Tetragonal Nb4PBr from first principles

This crystal was built from Ta4NBr (P4mm; itself made from Ta2Se by substitution) by replacing N by P, then replacing Ta by Nb.

How was it computed?
We optimised the atoms and lattice with plane-wave rev-vdW-DF2 in VASP, keeping the symmetry. We then ran r2SCAN+rVV10 (VASP) on the result.

Computing times, on virtual CPUs of a shared server
Method | k-points | One run
rev-vdW-DF2 (VASP) | 11×11×3 | 1.8 min on 1 CPU
r2SCAN+rVV10 (VASP) | 11×11×3 | 5.4 min on 1 CPU
One run is the wall time to compute the 6-atom cell from scratch, at fixed geometry with those k-points, plus any analysis of its bands, orbitals and charges, which differs between methods.

The density of states is a broadened average over interpolated bands, and can be 20% or more from the value at the Fermi level itself. The formation energy's elemental references include the Br2 molecule and orthorhombic P.

What does the calculation predict?
Property | Method and value
Formation energy (eV/atom) | rev-vdW-DF2 gives −0.386
Volume per atom (Å³) | rev-vdW-DF2 gives 18.61
Density of states at E_F (states/eV per atom) | rev-vdW-DF2 gives 0.68, r2SCAN+rVV10 gives 0.60

It has no band gap in rev-vdW-DF2, and the states at the Fermi level are mainly Nb d.

Where are the atoms?
data_Nb4PBr
_symmetry_space_group_name_H-M 'P4mm'
_symmetry_Int_Tables_number 99
_cell_length_a 3.361
_cell_length_b 3.361
_cell_length_c 9.882
_cell_angle_alpha 90
_cell_angle_beta 90
_cell_angle_gamma 90
loop_
_atom_site_label
_atom_site_fract_x
_atom_site_fract_y
_atom_site_fract_z
P1 0 0 0.651
Br1 0.5 0.5 0.3843
Nb1 0.5 0.5 0.7397
Nb2 0 0 0.23
Nb3 0 0 0.9209
Nb4 0.5 0.5 0.0741